Relaxed structures: Ca2LaIr

Films of Ca2LaIr were cut with (001), (010), (100) or (110) faces. Each has the bulk's composition, and bare surfaces. Indices refer to the conventional cell of the ordered crystal (Pnma). The in-plane lattice was held at the bulk's, and all atoms relaxed.

The (001) surface of Ca2LaIr (Pnma), 9.8 Å film, relaxed in PBEsol:
24
Lattice="7.5333 0 0 0 9.5701 0 0 0 21.6312" pbc="T T F"
Ca 0.977 0.522 6.719
Ca 0.977 4.263 6.719
La 3.187 7.178 7.249
Ir 6.625 2.393 7.998
Ir 0.911 7.178 8.184
La 3.988 2.393 8.484
Ca 6.073 5.369 8.503
Ca 6.073 8.987 8.503
Ca 2.371 5.345 9.987
Ca 2.371 9.011 9.987
La 0.4 2.393 10.27
Ir 4.595 7.178 10.379
Ir 2.938 2.393 11.252
La 7.134 7.178 11.361
Ca 5.162 0.56 11.644
Ca 5.162 4.225 11.644
Ca 1.46 0.584 13.128
Ca 1.46 4.201 13.128
La 3.546 7.178 13.147
Ir 6.622 2.393 13.447
Ir 0.909 7.178 13.633
La 4.346 2.393 14.382
Ca 6.556 5.307 14.913
Ca 6.556 9.048 14.913

The (001) surface of Ca2LaIr (Pnma), 9.8 Å film, relaxed in r2SCAN:
24
Lattice="7.6144 0 0 0 9.7296 0 0 0 21.6312" pbc="T T F"
Ca 0.758 0.502 6.527
Ca 0.758 4.363 6.527
La 3.031 7.297 6.811
Ir 6.626 2.432 7.879
Ir 0.89 7.297 7.947
La 4.006 2.432 8.228
Ca 6.084 5.521 8.572
Ca 6.084 9.074 8.572
Ca 2.455 5.5 9.851
Ca 2.455 9.095 9.851
La 0.399 2.432 10.105
Ir 4.702 7.297 10.672
Ir 2.912 2.432 10.959
La 7.215 7.297 11.526
Ca 5.159 0.635 11.78
Ca 5.159 4.23 11.78
Ca 1.531 0.656 13.059
Ca 1.531 4.209 13.059
La 3.609 7.297 13.403
Ir 6.724 2.432 13.684
Ir 0.989 7.297 13.752
La 4.583 2.432 14.82
Ca 6.857 5.366 15.104
Ca 6.857 9.228 15.104

The (010) surface of Ca2LaIr (Pnma), 9.6 Å film, relaxed in PBEsol:
16
Lattice="6.5007 0 0 0 7.5333 0 0 0 21.2591" pbc="T T F"
Ca 1.211 1.206 6.59
Ca 2.039 4.972 6.59
La 4.366 0.389 8.045
La 5.385 4.156 8.045
Ir 3.073 2.777 8.341
Ir 0.177 6.544 8.341
Ca 1.093 1.278 10.016
Ca 2.158 5.045 10.016
Ca 4.343 2.489 11.244
Ca 5.408 6.255 11.244
Ir 6.324 0.989 12.919
Ir 3.427 4.756 12.919
La 1.115 3.377 13.214
La 2.135 7.144 13.214
Ca 4.462 2.561 14.669
Ca 5.289 6.328 14.669

The (110) surface of Ca2LaIr (Pnma), 8.9 Å film, relaxed in PBEsol:
24
Lattice="6.5007 0 0 0 12.1794 0 0 0 20.6887" pbc="T T F"
Ca 4.463 1.044 6.511
La 1.163 11.068 6.704
Ca 4.268 9.398 7.039
Ca 1.233 6.959 7.192
La 4.581 4.937 7.283
Ca 1.476 2.535 7.815
Ir 0.138 9.247 8.333
Ir 2.988 11.91 8.387
Ir 0.054 4.877 8.745
Ca 5.558 11.601 9.683
Ca 5.5 7.32 10.106
La 2.157 9.658 10.057
La 5.408 3.052 10.632
Ca 2.25 5.39 10.583
Ca 2.307 1.109 11.006
Ir 3.304 7.832 11.944
Ir 6.239 0.8 12.301
Ir 3.388 3.463 12.355
Ca 4.726 10.175 12.874
La 1.331 7.772 13.405
Ca 4.483 5.751 13.497
Ca 1.018 3.312 13.65
La 4.413 1.642 13.984
Ca 1.212 11.666 14.178
